Relaxed structures: NaAgV2O4F4

In NaAgV2O4F4, one Ag atom in 4 was replaced by Zn or Pb. All runs used one cell of 48 atoms, in which the atoms and the lattice relaxed.

NaAgV2O4F4 (P2/c), relaxed in r2SCAN+rVV10:
{"group": "P2/c", "cell": {"a": 10.18, "b": 5.773, "c": 4.928, "beta": 91.47}, "sites": [["Ag", "2f", 0.5, 0.1775, 0.75], ["F", "4g", 0.131, 0.1448, 0.1195], ["F", "4g", 0.1396, 0.3956, 0.5334], ["Na", "2e", 0, 0.1753, 0.75], ["O", "4g", 0.3369, 0.4025, 0.9354], ["O", "4g", 0.3608, 0.1469, 0.376], ["V", "4g", 0.2623, 0.3379, 0.2446]]}

NaAgV2O4F4 (P2/c), relaxed in HSEsol:
{"group": "P2/c", "cell": {"a": 10.251, "b": 5.848, "c": 4.898, "beta": 90.97}, "sites": [["Ag", "2f", 0.5, 0.1767, 0.75], ["F", "4g", 0.1329, 0.1551, 0.1189], ["F", "4g", 0.143, 0.3936, 0.5343], ["Na", "2e", 0, 0.1783, 0.75], ["O", "4g", 0.3358, 0.405, 0.9346], ["O", "4g", 0.3589, 0.1543, 0.368], ["V", "4g", 0.2633, 0.3408, 0.2428]]}

Zn substituting for Ag in NaAgV2O4F4 (P2/c), 1 in 4, spin-polarized, relaxed in r2SCAN:
{"group": "C2", "cell": {"a": 9.897, "b": 11.718, "c": 9.987, "beta": 91.66}, "sites": [["Ag", "2b", 0, 0.4583, 0.5], ["Ag", "4c", 0.2461, 0.7904, 0.5016], ["F", "4c", 0.0633, 0.7969, 0.8667], ["F", "4c", 0.066, 0.3007, 0.8722], ["F", "4c", 0.1025, 0.0718, 0.8529], ["F", "4c", 0.1064, 0.5698, 0.8569], ["F", "4c", 0.1441, 0.676, 0.146], ["F", "4c", 0.1462, 0.1732, 0.1436], ["F", "4c", 0.1841, 0.9493, 0.1321], ["F", "4c", 0.1936, 0.4489, 0.1474], ["Na", "2a", 0, 0.4604, 0], ["Na", "2a", 0, 0.9611, 0], ["Na", "4c", 0.2477, 0.7869, 0.9991], ["O", "4c", 0.0568, 0.8029, 0.3681], ["O", "4c", 0.0671, 0.3009, 0.3617], ["O", "4c", 0.0935, 0.0717, 0.3502], ["O", "4c", 0.0988, 0.5786, 0.3488], ["O", "4c", 0.1546, 0.6686, 0.657], ["O", "4c", 0.1574, 0.1755, 0.6579], ["O", "4c", 0.1674, 0.9586, 0.6136], ["O", "4c", 0.1848, 0.4453, 0.6386], ["V", "4c", 0.0002, 0.7034, 0.7309], ["V", "4c", 0.0017, 0.2062, 0.2618], ["V", "4c", 0.2439, 0.0487, 0.7215], ["V", "4c", 0.2479, 0.0425, 0.2676], ["Zn", "2b", 0, 0.9869, 0.5]]}

Zn substituting for Ag in NaAgV2O4F4 (P2/c), 1 in 4, spin-polarized, relaxed in PBEsol:
{"group": "C2", "cell": {"a": 9.882, "b": 11.741, "c": 9.979, "beta": 92.05}, "sites": [["Ag", "2b", 0, 0.4577, 0.5], ["Ag", "4c", 0.2458, 0.7924, 0.5015], ["F", "4c", 0.0615, 0.7961, 0.8643], ["F", "4c", 0.0651, 0.2994, 0.8685], ["F", "4c", 0.1055, 0.0731, 0.851], ["F", "4c", 0.107, 0.5716, 0.8541], ["F", "4c", 0.1437, 0.1724, 0.1467], ["F", "4c", 0.1448, 0.6742, 0.1501], ["F", "4c", 0.1855, 0.95, 0.1343], ["F", "4c", 0.1924, 0.4483, 0.1496], ["Na", "2a", 0, 0.463, 0], ["Na", "2a", 0, 0.9649, 0], ["Na", "4c", 0.2472, 0.7823, 0.9993], ["O", "4c", 0.0586, 0.8026, 0.3723], ["O", "4c", 0.0681, 0.2999, 0.3664], ["O", "4c", 0.0921, 0.0722, 0.3515], ["O", "4c", 0.0974, 0.5786, 0.3523], ["O", "4c", 0.1561, 0.67, 0.6541], ["O", "4c", 0.1563, 0.1756, 0.6536], ["O", "4c", 0.1674, 0.9586, 0.6119], ["O", "4c", 0.1836, 0.4472, 0.6341], ["V", "4c", 0, 0.2051, 0.7335], ["V", "4c", 0.0006, 0.7027, 0.7272], ["V", "4c", 0.2459, 0.0487, 0.7203], ["V", "4c", 0.2476, 0.044, 0.2701], ["Zn", "2b", 0, 0.9847, 0.5]]}

Zn substituting for Ag in NaAgV2O4F4 (P2/c), 1 in 4, spin-polarized, relaxed in r2SCAN+rVV10:
{"group": "C2", "cell": {"a": 9.88, "b": 11.553, "c": 9.918, "beta": 91.7}, "sites": [["Ag", "2b", 0, 0.4587, 0.5], ["Ag", "4c", 0.2475, 0.7898, 0.5005], ["F", "4c", 0.0644, 0.8008, 0.8665], ["F", "4c", 0.0666, 0.3019, 0.8732], ["F", "4c", 0.1047, 0.0713, 0.8548], ["F", "4c", 0.1073, 0.5721, 0.8585], ["F", "4c", 0.1428, 0.6775, 0.1455], ["F", "4c", 0.1448, 0.1718, 0.1417], ["F", "4c", 0.1845, 0.9468, 0.1302], ["F", "4c", 0.1901, 0.4473, 0.1455], ["Na", "2a", 0, 0.4611, 0], ["Na", "2a", 0, 0.9606, 0], ["Na", "4c", 0.2481, 0.7874, 0.9983], ["O", "4c", 0.0552, 0.8071, 0.3701], ["O", "4c", 0.0671, 0.3019, 0.3611], ["O", "4c", 0.0925, 0.0695, 0.3503], ["O", "4c", 0.0968, 0.5797, 0.3494], ["O", "4c", 0.1562, 0.6698, 0.6564], ["O", "4c", 0.1583, 0.1756, 0.6578], ["O", "4c", 0.1703, 0.9563, 0.6148], ["O", "4c", 0.1834, 0.4433, 0.64], ["V", "4c", 0.0008, 0.2058, 0.2612], ["V", "4c", 0.0017, 0.7055, 0.7303], ["V", "4c", 0.2461, 0.0481, 0.7228], ["V", "4c", 0.247, 0.0417, 0.2666], ["Zn", "2b", 0, 0.9777, 0.5]]}

Pb substituting for Ag in NaAgV2O4F4 (P2/c), 1 in 4, spin-polarized, relaxed in r2SCAN:
{"group": "C2", "cell": {"a": 9.979, "b": 11.708, "c": 10.311, "beta": 91.71}, "sites": [["Ag", "2b", 0, 0.4619, 0.5], ["Ag", "4c", 0.2377, 0.2789, 0.5006], ["F", "4c", 0.0559, 0.802, 0.864], ["F", "4c", 0.0785, 0.302, 0.8689], ["F", "4c", 0.1042, 0.0707, 0.8559], ["F", "4c", 0.1045, 0.5753, 0.863], ["F", "4c", 0.1401, 0.1866, 0.1347], ["F", "4c", 0.1475, 0.6797, 0.1466], ["F", "4c", 0.1871, 0.4548, 0.1275], ["F", "4c", 0.1882, 0.9544, 0.1261], ["Na", "2a", 0, 0.4578, 0], ["Na", "2a", 0, 0.9663, 0], ["Na", "4c", 0.24, 0.7909, 0.9978], ["O", "4c", 0.0558, 0.2988, 0.3586], ["O", "4c", 0.0688, 0.7978, 0.3671], ["O", "4c", 0.092, 0.5751, 0.3353], ["O", "4c", 0.1029, 0.0787, 0.3277], ["O", "4c", 0.1517, 0.6739, 0.6663], ["O", "4c", 0.153, 0.1596, 0.6576], ["O", "4c", 0.1846, 0.4506, 0.6441], ["O", "4c", 0.1987, 0.9387, 0.6425], ["Pb", "2b", 0, 0.9753, 0.5], ["V", "4c", 0.001, 0.2068, 0.746], ["V", "4c", 0.0033, 0.7047, 0.2664], ["V", "4c", 0.2446, 0.5455, 0.7428], ["V", "4c", 0.2487, 0.5441, 0.2649]]}

Pb substituting for Ag in NaAgV2O4F4 (P2/c), 1 in 4, spin-polarized, relaxed in PBEsol:
{"group": "C2", "cell": {"a": 9.965, "b": 11.769, "c": 10.276, "beta": 92.08}, "sites": [["Ag", "2b", 0, 0.4607, 0.5], ["Ag", "4c", 0.2387, 0.281, 0.5009], ["F", "4c", 0.0545, 0.8012, 0.861], ["F", "4c", 0.0765, 0.3002, 0.8641], ["F", "4c", 0.1051, 0.5775, 0.8605], ["F", "4c", 0.1057, 0.0716, 0.8533], ["F", "4c", 0.1387, 0.1853, 0.1389], ["F", "4c", 0.1475, 0.6782, 0.1496], ["F", "4c", 0.1866, 0.4552, 0.1289], ["F", "4c", 0.1899, 0.9552, 0.1288], ["Na", "2a", 0, 0.4618, 0], ["Na", "2a", 0, 0.9701, 0], ["Na", "4c", 0.2404, 0.7869, 0.9976], ["O", "4c", 0.0581, 0.2966, 0.365], ["O", "4c", 0.0716, 0.7966, 0.3717], ["O", "4c", 0.0911, 0.5752, 0.3387], ["O", "4c", 0.102, 0.0787, 0.3309], ["O", "4c", 0.1522, 0.1602, 0.6538], ["O", "4c", 0.1525, 0.6749, 0.6628], ["O", "4c", 0.1819, 0.453, 0.6395], ["O", "4c", 0.1992, 0.9396, 0.6397], ["Pb", "2b", 0, 0.9723, 0.5], ["V", "4c", 0.0021, 0.2051, 0.7402], ["V", "4c", 0.0031, 0.7038, 0.2701], ["V", "4c", 0.2443, 0.547, 0.7397], ["V", "4c", 0.2474, 0.5446, 0.2664]]}

Pb substituting for Ag in NaAgV2O4F4 (P2/c), 1 in 4, spin-polarized, relaxed in r2SCAN+rVV10:
{"group": "C2", "cell": {"a": 9.948, "b": 11.551, "c": 10.264, "beta": 91.91}, "sites": [["Ag", "2b", 0, 0.4627, 0.5], ["Ag", "4c", 0.2375, 0.2785, 0.5005], ["F", "4c", 0.0555, 0.8048, 0.8647], ["F", "4c", 0.0793, 0.3042, 0.8701], ["F", "4c", 0.1047, 0.5765, 0.8649], ["F", "4c", 0.1054, 0.0712, 0.8573], ["F", "4c", 0.1393, 0.1862, 0.1327], ["F", "4c", 0.1474, 0.6794, 0.1459], ["F", "4c", 0.1864, 0.4522, 0.1267], ["F", "4c", 0.1881, 0.9525, 0.1241], ["Na", "2a", 0, 0.4574, 0], ["Na", "2a", 0, 0.9663, 0], ["Na", "4c", 0.2393, 0.7907, 0.9973], ["O", "4c", 0.0564, 0.3008, 0.3579], ["O", "4c", 0.0696, 0.7996, 0.3674], ["O", "4c", 0.0917, 0.5742, 0.3355], ["O", "4c", 0.1029, 0.0782, 0.3265], ["O", "4c", 0.152, 0.6746, 0.6664], ["O", "4c", 0.1526, 0.1595, 0.6568], ["O", "4c", 0.1839, 0.4485, 0.6452], ["O", "4c", 0.1977, 0.936, 0.6429], ["Pb", "2b", 0, 0.9769, 0.5], ["V", "4c", 0.0013, 0.2076, 0.7471], ["V", "4c", 0.0032, 0.7055, 0.266], ["V", "4c", 0.2446, 0.5448, 0.7443], ["V", "4c", 0.2484, 0.5429, 0.2644]]}
